Crystal record: MnNiVO4 (Cmcm)

The starting structure is that of CuMnVO4 (Cmcm), with Cu replaced by Ni.

Method
VASP relaxed the atoms and the lattice in PBE+U, with PBE PAW potentials (O, V_pv, Mn_pv, Ni_pv), a 520 eV cutoff, Gaussian smearing of 0.05 eV, U = 3.25 eV on V d, U = 3.9 eV on Mn d, U = 6.2 eV on Ni d and 5×5×4 k-points along the computed cell's own vectors. r2SCAN was run once at that geometry, with no U, from the same starting spins. The spins are collinear and spin–orbit coupling is left out, so no moment has an orbital part. An atom's moment is the part within a sphere round it, so the atoms' moments needn't add up to the cell's. In a test, such moments on V to Ni lay typically 0.2 to 0.4 μB from measured ordered moments. In a test, a search of spin orders like the one below ended with antiparallel spins for three in four known antiferromagnets, and with parallel ones for seven in eight ferromagnets.

Computing times, on virtual CPUs of a shared Intel Xeon server
Method | k-points | Work | Runs | Total CPU time
PBE+U (VASP) | 5×5×4 | 1 cell of 14 atoms, relaxed | 49 | 25 h
r2SCAN (VASP) | 5×5×4 | 1 cell of 14 atoms, fixed geometry | 1 | 30 min
A total includes any relaxation, mostly from another method's geometry, and further runs for band edges, spin states, other properties or references, whose cells and meshes can differ.

The PBE+U formation energy is against the pure elements, each relaxed by the same method but with no U on V, Mn or Ni. It includes the fitted corrections of Wang et al. (2021) that the Materials Project uses: −0.687 eV for each O, −1.700 eV for each V, −1.668 eV for each Mn and −2.541 eV for each Ni. In a test on known compounds, such values lay typically 0.05 eV per atom from measured enthalpies, and over 0.18 in one case of ten. It doesn't show whether the crystal is stable against other compounds.

Structure
The crystal is orthorhombic, Cmcm (No. 63), with a = 5.949 Å, b = 8.637 Å, c = 6.572 Å. These and the sites are of the conventional cell, and the computed one has 14 atoms.

Element | Site | Position | Spin moment in PBE+U (μB) | Spin moment in r2SCAN (μB)
O | 8f | 0, 0.2507, 0.0340 | −0.01 | −0.01
O | 8g | 0.2526, 0.4810, 1/4 | −0.01 | 0.00
V | 4c | 0, 0.3659, 1/4 | 0.25 | 0.41
Mn | 4a | 0, 0, 0 | 4.59 | 4.49
Ni | 4c | 0, 0.6692, 1/4 | −1.00 | −1.08

Results
Property | Method and value
Net spin moment of the 14-atom cell | PBE+U gives 8.00 μB, r2SCAN gives 8.00 μB
Formation energy | PBE+U gives −1.825 eV/atom
Volume | PBE+U gives 12.06 Å³ per atom

In PBE+U the state given has antiparallel spins that don't cancel, and a gap at the computed k-points. Its spins started with sizes of 5 μB on Mn and 1 μB on Ni. The crystal was first relaxed from a start with parallel spins, and two other patterns of signs were then tried at that geometry. The lower lay 4 meV per atom of Mn or Ni below the first state, so it was relaxed in its turn and is the one given. The first had parallel spins, with a net moment of 12.00 μB for this cell. So small a difference leaves the true order open. The relaxation kept the symmetry of the atoms and their starting spins. Any distortions of under 0.02 Å were then averaged out.